Relaxed structures: Lu2Zr2O7

Films of Lu2Zr2O7 were cut with (010) or (110) faces. Each has the bulk's composition, and bare surfaces. Indices refer to the conventional cell of the ordered crystal (C2/m). The in-plane lattice was held at the bulk's, and all atoms relaxed.

Lu2Zr2O7 (C2/m), relaxed in HSE06:
{"group": "C2/m", "cell": {"a": 6.825, "b": 9.374, "c": 5.541, "beta": 100.28}, "sites": [["Lu", "4g", 0, 0.3111, 0], ["O", "2c", 0, 0, 0.5], ["O", "4i", 0.0583, 0.5, 0.2676], ["O", "8j", 0.2306, 0.1748, 0.1962], ["Zr", "4i", 0.244, 0.5, 0.6043]]}

Lu2Zr2O7 (C2/m), relaxed in r2SCAN+D3(BJ)-ATM:
{"group": "C2/m", "cell": {"a": 6.86, "b": 9.218, "c": 5.524, "beta": 99.79}, "sites": [["Lu", "4g", 0, 0.3095, 0], ["O", "2c", 0, 0, 0.5], ["O", "4i", 0.0575, 0.5, 0.2636], ["O", "8j", 0.2332, 0.1785, 0.2008], ["Zr", "4i", 0.2422, 0.5, 0.5989]]}

The (010) surface of Lu2Zr2O7 (C2/m), 9.2 Å film, relaxed in HSE06:
22
Lattice="5.5416 -0.0135 0 -1.2002 6.7191 0 0 0 21.1289" pbc="T T F"
O 4.16 1.542 6.47
O 0.181 5.164 6.47
Lu 0 0 6.722
O 2.171 3.353 7.98
Zr 3.118 1.667 8.081
Zr 1.223 5.039 8.081
O 1.399 0.485 8.254
O 2.943 6.221 8.254
O 4.212 1.831 9.726
O 0.129 4.874 9.726
Lu 0 0 10.06
Lu -0.6 3.36 11.068
O 0.729 1.515 11.403
O 3.612 5.191 11.403
O 3.543 2.861 12.875
O 0.799 3.844 12.875
Zr 1.823 1.679 13.048
Zr 2.518 5.026 13.048
O 2.771 -0.007 13.149
Lu -0.6 3.36 14.407
O 0.781 1.804 14.659
O 3.56 4.901 14.659

The (010) surface of Lu2Zr2O7 (C2/m), 9.2 Å film, relaxed in PBEsol:
22
Lattice="5.5172 0 0 -1.1785 6.7235 0 0 0 21.1289" pbc="T T F"
O 4.15 1.552 6.488
O 0.188 5.171 6.488
Lu 0 0 6.763
O 2.169 3.362 7.991
Zr 3.103 1.667 8.101
Zr 1.235 5.056 8.101
O 1.381 0.489 8.283
O 2.957 6.234 8.283
O 4.198 1.839 9.746
O 0.141 4.885 9.746
Lu 0 0 10.071
Lu -0.589 3.362 11.058
O 0.73 1.523 11.383
O 3.609 5.201 11.383
O 3.547 2.872 12.846
O 0.792 3.851 12.846
Zr 1.825 1.695 13.028
Zr 2.514 5.029 13.028
O 2.759 0 13.138
Lu -0.589 3.362 14.366
O 0.778 1.81 14.641
O 3.561 4.914 14.641

The (010) surface of Lu2Zr2O7 (C2/m), 9.2 Å film, relaxed in r2SCAN:
22
Lattice="5.5379 -0.0036 0 -1.1874 6.7524 0 0 0 21.1289" pbc="T T F"
O 4.165 1.554 6.479
O 0.186 5.195 6.479
Lu 0 0 6.743
O 2.175 3.374 7.99
Zr 3.112 1.677 8.094
Zr 1.238 5.072 8.094
O 1.387 0.491 8.273
O 2.964 6.258 8.273
O 4.208 1.844 9.745
O 0.142 4.905 9.745
Lu 0 0 10.068
Lu -0.594 3.376 11.06
O 0.736 1.529 11.384
O 3.615 5.22 11.384
O 3.557 2.881 12.856
O 0.793 3.867 12.856
Zr 1.832 1.696 13.034
Zr 2.519 5.053 13.034
O 2.769 -0.002 13.139
Lu -0.594 3.376 14.385
O 0.779 1.818 14.649
O 3.571 4.93 14.649

The (010) surface of Lu2Zr2O7 (C2/m), 9.2 Å film, relaxed in r2SCAN+D3(BJ)-ATM:
22
Lattice="5.5239 0.0062 0 -1.1724 6.7594 0 0 0 21.1289" pbc="T T F"
O 4.152 1.564 6.488
O 0.2 5.202 6.488
Lu 0 0 6.749
O 2.176 3.383 8.01
Zr 3.102 1.681 8.105
Zr 1.25 5.084 8.105
O 1.381 0.494 8.28
O 2.971 6.272 8.28
O 4.195 1.849 9.755
O 0.156 4.917 9.755
Lu 0 0 10.075
Lu -0.586 3.38 11.054
O 0.742 1.537 11.374
O 3.609 5.229 11.374
O 3.557 2.892 12.849
O 0.795 3.874 12.849
Zr 1.836 1.705 13.024
Zr 2.516 5.061 13.024
O 2.762 0.003 13.119
Lu -0.586 3.38 14.38
O 0.786 1.822 14.641
O 3.566 4.944 14.641

The (110) surface of Lu2Zr2O7 (C2/m), 10.9 Å film, relaxed in HSE06:
22
Lattice="5.5416 -0.0079 0 -0.6001 5.7656 0 0 0 23.2485" pbc="T T F"
O 1.249 1.925 6.627
O 3.565 4.683 6.755
Lu 5.222 0.671 7.348
Zr 2.54 3.152 7.447
O 3.854 1.967 8.405
O 1.525 3.887 8.93
O 0.231 0.35 9.338
Zr 0.755 4.886 10.388
Lu 4.371 1.645 10.548
O 2.968 0.023 11.255
O -0.271 3.481 11.313
O 2.845 2.715 11.936
O 0.205 0.408 11.994
Lu 3.744 4.543 12.701
Zr 1.818 1.31 12.86
O 2.943 0.081 13.911
O 1.049 2.309 14.318
O 4.261 4.222 14.844
Zr 0.033 3.045 15.801
Lu 2.893 5.517 15.9
O 4.55 1.505 16.493
O 1.325 4.272 16.622

The (110) surface of Lu2Zr2O7 (C2/m), 10.9 Å film, relaxed in PBEsol:
22
Lattice="5.5172 0 0 -0.5892 5.7157 0 0 0 23.2485" pbc="T T F"
O 1.249 1.835 6.644
O 3.548 4.618 6.781
Lu 5.211 0.618 7.396
Zr 2.532 3.075 7.466
O 3.865 1.92 8.434
O 1.486 3.778 8.947
O 0.232 0.286 9.374
Zr 0.785 4.787 10.435
Lu 4.365 1.622 10.555
O 2.97 0.043 11.25
O -0.228 3.39 11.406
O 2.799 2.757 11.843
O 0.19 0.389 11.998
Lu 3.723 4.526 12.694
Zr 1.786 1.361 12.814
O 2.928 0.146 13.874
O 1.085 2.369 14.301
O 4.223 4.227 14.815
Zr 0.039 3.072 15.783
Lu 2.877 5.53 15.853
O 4.54 1.529 16.468
O 1.322 4.312 16.604

The (110) surface of Lu2Zr2O7 (C2/m), 10.9 Å film, relaxed in r2SCAN:
22
Lattice="5.5379 -0.0021 0 -0.5937 5.7366 0 0 0 23.2485" pbc="T T F"
O 1.253 1.835 6.623
O 3.562 4.627 6.768
Lu 5.23 0.615 7.378
Zr 2.536 3.081 7.448
O 3.871 1.922 8.419
O 1.484 3.786 8.932
O 0.238 0.295 9.365
Zr 0.788 4.805 10.421
Lu 4.38 1.627 10.55
O 2.982 0.037 11.243
O -0.233 3.41 11.394
O 2.811 2.758 11.854
O 0.19 0.395 12.006
Lu 3.737 4.54 12.699
Zr 1.791 1.364 12.828
O 2.934 0.137 13.883
O 1.094 2.383 14.317
O 4.245 4.245 14.829
Zr 0.042 3.088 15.8
Lu 2.886 5.552 15.871
O 4.554 1.539 16.48
O 1.325 4.334 16.626

The (110) surface of Lu2Zr2O7 (C2/m), 10.9 Å film, relaxed in r2SCAN+D3(BJ)-ATM:
22
Lattice="5.5239 0.0038 0 -0.5861 5.7148 0 0 0 23.2485" pbc="T T F"
O 1.253 1.788 6.626
O 3.544 4.587 6.777
Lu 5.221 0.579 7.393
Zr 2.522 3.04 7.456
O 3.869 1.896 8.424
O 1.459 3.728 8.941
O 0.239 0.257 9.382
Zr 0.804 4.756 10.442
Lu 4.374 1.618 10.549
O 2.975 0.048 11.238
O -0.21 3.369 11.436
O 2.789 2.78 11.812
O 0.189 0.386 12.01
Lu 3.728 4.534 12.7
Zr 1.774 1.393 12.806
O 2.926 0.177 13.867
O 1.119 2.42 14.308
O 4.233 4.256 14.824
Zr 0.056 3.109 15.792
Lu 2.881 5.574 15.856
O 4.558 1.566 16.472
O 1.325 4.361 16.622
